Computed properties of Sr2Pt2Sb3As (Amm2)

Sr2Pt2Sb3As was modelled from BaPtAs2 (Cmcm) by replacing Ba by Sr, then replacing 75% of the As by Sb in an ordered pattern.

How was it computed?
We optimised the atoms and lattice with plane-wave r2SCAN in VASP, keeping the symmetry. For comparison we relaxed it with PBEsol (VASP) and the machine-learned potential PET-OMat-S.

Computing times, on virtual CPUs of a shared AMD EPYC server
Method | k-points | One run
r2SCAN (VASP) | 9×9×8 | 3.2 min on 16 CPUs
PBEsol (VASP) | 9×9×8 | 3.2 min on 6 CPUs
PET-OMat-S | n/a | under 1 s on 1 CPU
One run is the wall time to compute the 8-atom cell from scratch, at fixed geometry with those k-points, plus any analysis of its bands, orbitals and charges, which differs between methods.

The density of states is a broadened average over interpolated bands, and can be 20% or more from the value at the Fermi level itself.

What does the calculation predict?
Property | r2SCAN | PBEsol | PET-OMat-S
Formation energy (eV/atom) | −0.873 | −0.782 | −0.762
Volume per atom (Å³) | 25.60 | 25.00 | 26.21
Bulk modulus (GPa) | n/a | n/a | 64
Density of states within 0.4 eV of E_F (states/eV per atom) | 0.35 | 0.36 | n/a

It has no band gap in r2SCAN, and the states at the Fermi level are mainly Pt d and Sb p.

What is known of its stability?
At 0 K, PET-OMat-S finds no imaginary vibration in a supercell of 16 atoms.

Where are the atoms?
The crystal is orthorhombic (Amm2). Its primitive cell in POSCAR format:
Sr2Pt2Sb3As
1.0
2.3307 -8.8635 0
2.3307 8.8635 0
0 0 4.9574
Sb As Sr Pt
3 1 2 2
Direct
0.5339 0.4661 0.25
0.2559 0.7441 0.25
0.7465 0.2535 0.75
0.4633 0.5367 0.75
0.8956 0.1044 0.25
0.1002 0.8998 0.75
0.6827 0.3173 0.25
0.3219 0.6781 0.75